Relaxed structures: AuAg8

The outermost plane of Ag on both faces of a (110) film of AuAg8 was replaced by Cu, Cd or In. The film has 18 atoms in its cell. They relaxed, at the in-plane lattice that an earlier step gave it.

A (110) film of AuAg8, about 12 Å thick ({100} on the underlying cubic axes), relaxed in PBEsol:
18
Lattice="6.4074 0 0 -1.2902 3.8561 0 0 0 23.1311" pbc="T T F"
Ag 0 0 6.538
Ag 3.84 1.285 6.532
Ag 1.277 2.571 6.532
Ag 1.923 0.643 8.519
Au -0.645 1.928 8.522
Ag 3.194 3.213 8.519
Ag 0 0 10.551
Ag 3.84 1.285 10.552
Ag 1.277 2.571 10.552
Ag 1.922 0.643 12.579
Ag -0.645 1.928 12.58
Ag 3.195 3.213 12.579
Au 0 0 14.609
Ag 3.84 1.285 14.612
Ag 1.278 2.571 14.612
Ag 1.922 0.643 16.599
Ag -0.645 1.928 16.593
Ag 3.195 3.213 16.599

A (110) film of AuAg8, about 12 Å thick ({100} on the underlying cubic axes), with Cu for the outermost Ag, relaxed in PBEsol:
18
Lattice="6.4074 0 0 -1.2902 3.8561 0 0 0 23.0674" pbc="T T F"
Cu 0 0 6.839
Cu 3.837 1.284 6.829
Cu 1.281 2.572 6.829
Au -0.645 1.928 8.443
Ag 1.929 0.645 8.486
Ag 3.188 3.211 8.486
Ag 0 0 10.51
Ag 3.846 1.287 10.521
Ag 1.271 2.569 10.521
Ag 1.916 0.641 12.546
Ag 3.201 3.215 12.546
Ag -0.645 1.928 12.558
Au 0 0 14.625
Ag 3.834 1.283 14.582
Ag 1.284 2.573 14.582
Cu 1.926 0.644 16.239
Cu -0.645 1.928 16.228
Cu 3.191 3.212 16.239

A (110) film of AuAg8, about 12 Å thick ({100} on the underlying cubic axes), with Cd for the outermost Ag, relaxed in PBEsol:
18
Lattice="6.4074 0 0 -1.2902 3.8561 0 0 0 23.0674" pbc="T T F"
Cd 0 0 6.329
Cd 3.84 1.285 6.343
Cd 1.277 2.571 6.343
Ag 1.925 0.644 8.503
Au -0.645 1.928 8.475
Ag 3.192 3.212 8.503
Ag 0 0 10.522
Ag 3.842 1.286 10.526
Ag 1.275 2.57 10.526
Ag 1.92 0.642 12.541
Ag -0.645 1.928 12.545
Ag 3.197 3.214 12.541
Au 0 0 14.592
Ag 3.837 1.284 14.564
Ag 1.28 2.572 14.564
Cd 1.922 0.643 16.724
Cd -0.645 1.928 16.739
Cd 3.195 3.213 16.724

A (110) film of AuAg8, about 12 Å thick ({100} on the underlying cubic axes), with In for the outermost Ag, relaxed in PBEsol:
18
Lattice="6.4074 0 0 -1.2902 3.8561 0 0 0 23.0674" pbc="T T F"
In 0 0 5.271
In 3.93 1.315 6.364
In 1.187 2.541 6.364
Ag 1.886 0.631 8.49
Au -0.645 1.928 8.464
Ag 3.231 3.225 8.49
Ag 0 0 10.534
Ag 3.836 1.283 10.519
Ag 1.282 2.573 10.519
Ag 1.927 0.645 12.548
Ag -0.645 1.928 12.533
Ag 3.191 3.211 12.548
Au 0 0 14.603
Ag 3.876 1.297 14.577
Ag 1.241 2.559 14.577
In 1.832 0.613 16.704
In 3.285 3.243 16.704
In -0.645 1.928 17.796
